Relaxed structures: B5N4P

In B5N4P, every P atom was replaced by As or Sb. Each began in the structure of B5N4P, and the atoms and the lattice relaxed within its symmetry.

B5N4P (I-4m2), relaxed in SOGGA (VASP):
{"group": "I-4m2", "cell": {"a": 2.675, "c": 19.084}, "sites": [["B", "2a", 0, 0, 0], ["B", "4e", 0, 0, 0.183], ["B", "4e", 0, 0, 0.4079], ["N", "4f", 0, 0.5, 0.0461], ["N", "4f", 0, 0.5, 0.6378], ["P", "2c", 0, 0.5, 0.25]]}

B5N4As (I-4m2), relaxed in SOGGA (VASP):
{"group": "I-4m2", "cell": {"a": 2.702, "c": 19.47}, "sites": [["As", "2c", 0, 0.5, 0.25], ["B", "2a", 0, 0, 0], ["B", "4e", 0, 0, 0.1777], ["B", "4e", 0, 0, 0.4104], ["N", "4f", 0, 0.5, 0.0449], ["N", "4f", 0, 0.5, 0.6345]]}

B5N4Sb (I-4m2), unstable to distortion according to a learned potential, relaxed in PBEsol (VASP):
{"group": "I-4m2", "cell": {"a": 2.606, "c": 24.049}, "sites": [["B", "2a", 0, 0, 0], ["B", "4e", 0, 0, 0.147], ["B", "4e", 0, 0, 0.4258], ["N", "4f", 0, 0.5, 0.0372], ["N", "4f", 0, 0.5, 0.6117], ["Sb", "2c", 0, 0.5, 0.25]]}

B5N4Sb (I-4m2), unstable to distortion according to a learned potential, relaxed in SOGGA (VASP):
{"group": "I-4m2", "cell": {"a": 2.599, "c": 23.978}, "sites": [["B", "2a", 0, 0, 0], ["B", "4e", 0, 0, 0.1475], ["B", "4e", 0, 0, 0.4256], ["N", "4f", 0, 0.5, 0.0372], ["N", "4f", 0, 0.5, 0.612], ["Sb", "2c", 0, 0.5, 0.25]]}
